KNa3Ta2Nb2O12 (P-4m2)

KNa3Ta2Nb2O12 was built from KTaO3 (Pm-3m) by replacing 50% of the Ta by Nb in an ordered pattern, then replacing 75% of the K by Na in an ordered pattern.

We optimised the atoms and lattice with plane-wave PBE in VASP, keeping the symmetry. We then ran the hybrid HSE06@PBE (GPAW) on the result. For comparison we relaxed it with the machine-learned potential SevenNet-l3i5+D3(BJ).

Computing times, on virtual CPUs of a shared server
Method | k-points | One run
PBE (VASP) | 4×4×3 | not given
LAK (VASP) | 4×4×3 | not given
HSE06@PBE (GPAW) | 2×2×2 | 3.9 min on 4 CPUs
SevenNet-l3i5+D3(BJ) | n/a | 2.7 s on 1 CPU
One run is the wall time to compute the 20-atom cell from scratch, at fixed geometry with those k-points, plus any analysis of its bands, orbitals and charges, which differs between methods.

A machine-learned potential finds that this structure, once disturbed, distorts and gains at least 5 meV per atom.

The crystal is tetragonal (P-4m2). Its primitive cell in extended XYZ format, in Å:
20
Lattice="0 3.9877 -3.9877 0 3.9877 3.9877 7.9963 0 0" pbc="T T T"
O 4.025 5.98 -0.009
O 7.969 1.992 0.009
O 4.025 1.996 0.009
O 7.969 5.983 -0.009
O 4.025 3.979 1.992
O 7.969 3.996 -1.996
O 4.025 3.996 -1.992
O 7.969 3.979 1.996
O 1.998 0 0
O 5.999 3.988 0
O 5.995 0 0
O 2 3.988 0
Na 1.999 1.994 1.994
Na 5.997 1.994 -1.994
Na 5.997 1.994 1.994
K 1.999 1.994 -1.994
Nb 7.926 0 0
Nb 4.069 3.988 0
Ta 3.953 0 0
Ta 0.045 3.988 0

Property | PBE | HSE06@PBE | SevenNet-l3i5+D3(BJ)
Band gap (eV) | 1.88 | 3.72 | n/a
Formation energy (eV/atom) | −2.592 | n/a | −2.567
Volume per atom (Å³) | 12.72 | n/a | 12.70

In PBE the gap is direct in this ordered cell; the valence edge is mainly O p; the conduction edge is mainly Nb d and Ta d.

At 0 K, PBE finds it unstable, with imaginary vibration at the zone centre (down to 126i cm⁻¹).